Relaxed structures: Ba3SnO

In Ba3SnO, every Sn atom was replaced by Si or Ge. Each began in the structure of Ba3SnO, and the atoms and the lattice relaxed within its symmetry.

Ba3SnO (Pm-3m), relaxed in LDA (ABINIT):
{"group": "Pm-3m", "cell": {"a": 5.344}, "sites": [["Ba", "3c", 0, 0.5, 0.5], ["O", "1b", 0.5, 0.5, 0.5], ["Sn", "1a", 0, 0, 0]]}

Ba3SnO (Pm-3m), relaxed in rSCAN (GPAW):
{"group": "Pm-3m", "cell": {"a": 5.487}, "sites": [["Ba", "3c", 0, 0.5, 0.5], ["O", "1b", 0.5, 0.5, 0.5], ["Sn", "1a", 0, 0, 0]]}

Ba3SnO (Pm-3m), relaxed in rMS-RPBEl (VASP):
{"group": "Pm-3m", "cell": {"a": 5.505}, "sites": [["Ba", "3c", 0, 0.5, 0.5], ["O", "1b", 0.5, 0.5, 0.5], ["Sn", "1a", 0, 0, 0]]}

Ba3SnO (Pm-3m), relaxed in LC-ωPBE (VASP):
{"group": "Pm-3m", "cell": {"a": 5.447}, "sites": [["Ba", "3c", 0, 0.5, 0.5], ["O", "1b", 0.5, 0.5, 0.5], ["Sn", "1a", 0, 0, 0]]}

Ba3SiO (Pm-3m), unstable to distortion according to a learned potential, relaxed in r2SCAN (VASP):
{"group": "Pm-3m", "cell": {"a": 5.36}, "sites": [["Ba", "3c", 0, 0.5, 0.5], ["O", "1b", 0.5, 0.5, 0.5], ["Si", "1a", 0, 0, 0]]}

Ba3SiO (Pm-3m), unstable to distortion according to a learned potential, relaxed in PBEsol (GPAW):
{"group": "Pm-3m", "cell": {"a": 5.321}, "sites": [["Ba", "3c", 0, 0.5, 0.5], ["O", "1b", 0.5, 0.5, 0.5], ["Si", "1a", 0, 0, 0]]}

Ba3SiO (Pm-3m), unstable to distortion according to a learned potential, relaxed in rSCAN (GPAW):
{"group": "Pm-3m", "cell": {"a": 5.384}, "sites": [["Ba", "3c", 0, 0.5, 0.5], ["O", "1b", 0.5, 0.5, 0.5], ["Si", "1a", 0, 0, 0]]}

Ba3SiO (Pm-3m), unstable to distortion according to a learned potential, relaxed in rMS-RPBEl (VASP):
{"group": "Pm-3m", "cell": {"a": 5.403}, "sites": [["Ba", "3c", 0, 0.5, 0.5], ["O", "1b", 0.5, 0.5, 0.5], ["Si", "1a", 0, 0, 0]]}

Ba3SiO (Pm-3m), unstable to distortion according to a learned potential, relaxed in LC-ωPBE (VASP):
{"group": "Pm-3m", "cell": {"a": 5.34}, "sites": [["Ba", "3c", 0, 0.5, 0.5], ["O", "1b", 0.5, 0.5, 0.5], ["Si", "1a", 0, 0, 0]]}

Ba3SiO (Pm-3m), unstable to distortion according to a learned potential, relaxed in LDA (SIESTA):
{"group": "Pm-3m", "cell": {"a": 5.254}, "sites": [["Ba", "3c", 0, 0.5, 0.5], ["O", "1b", 0.5, 0.5, 0.5], ["Si", "1a", 0, 0, 0]]}

Ba3GeO (Pm-3m), unstable to distortion according to a learned potential, relaxed in LDA (ABINIT):
{"group": "Pm-3m", "cell": {"a": 5.256}, "sites": [["Ba", "3c", 0, 0.5, 0.5], ["Ge", "1a", 0, 0, 0], ["O", "1b", 0.5, 0.5, 0.5]]}

Ba3GeO (Pm-3m), unstable to distortion according to a learned potential, relaxed in rSCAN (GPAW):
{"group": "Pm-3m", "cell": {"a": 5.396}, "sites": [["Ba", "3c", 0, 0.5, 0.5], ["Ge", "1a", 0, 0, 0], ["O", "1b", 0.5, 0.5, 0.5]]}

Ba3GeO (Pm-3m), unstable to distortion according to a learned potential, relaxed in rMS-RPBEl (VASP):
{"group": "Pm-3m", "cell": {"a": 5.406}, "sites": [["Ba", "3c", 0, 0.5, 0.5], ["Ge", "1a", 0, 0, 0], ["O", "1b", 0.5, 0.5, 0.5]]}

Ba3GeO (Pm-3m), unstable to distortion according to a learned potential, relaxed in LC-ωPBE (VASP):
{"group": "Pm-3m", "cell": {"a": 5.348}, "sites": [["Ba", "3c", 0, 0.5, 0.5], ["Ge", "1a", 0, 0, 0], ["O", "1b", 0.5, 0.5, 0.5]]}

Ba3GeO (Pm-3m), held on the lattice of Ba3SnO, relaxed in r2SCAN (VASP):
{"group": "Pm-3m", "cell": {"a": 5.464}, "sites": [["Ba", "3c", 0, 0.5, 0.5], ["Ge", "1a", 0, 0, 0], ["O", "1b", 0.5, 0.5, 0.5]]}

Ba3GeO (Pm-3m), held on the lattice of Ba3SnO, relaxed in PBEsol (GPAW):
{"group": "Pm-3m", "cell": {"a": 5.415}, "sites": [["Ba", "3c", 0, 0.5, 0.5], ["Ge", "1a", 0, 0, 0], ["O", "1b", 0.5, 0.5, 0.5]]}

Ba3GeO (Pm-3m), held on the lattice of Ba3SnO, relaxed in rSCAN (GPAW):
{"group": "Pm-3m", "cell": {"a": 5.487}, "sites": [["Ba", "3c", 0, 0.5, 0.5], ["Ge", "1a", 0, 0, 0], ["O", "1b", 0.5, 0.5, 0.5]]}

Ba3GeO (Pm-3m), held on the lattice of Ba3SnO, relaxed in rMS-RPBEl (VASP):
{"group": "Pm-3m", "cell": {"a": 5.505}, "sites": [["Ba", "3c", 0, 0.5, 0.5], ["Ge", "1a", 0, 0, 0], ["O", "1b", 0.5, 0.5, 0.5]]}

Ba3GeO (Pm-3m), held on the lattice of Ba3SnO, relaxed in LC-ωPBE (VASP):
{"group": "Pm-3m", "cell": {"a": 5.446}, "sites": [["Ba", "3c", 0, 0.5, 0.5], ["Ge", "1a", 0, 0, 0], ["O", "1b", 0.5, 0.5, 0.5]]}

Ba3GeO (Pm-3m), held on the lattice of Ba3SnO, relaxed in LDA (SIESTA):
{"group": "Pm-3m", "cell": {"a": 5.347}, "sites": [["Ba", "3c", 0, 0.5, 0.5], ["Ge", "1a", 0, 0, 0], ["O", "1b", 0.5, 0.5, 0.5]]}
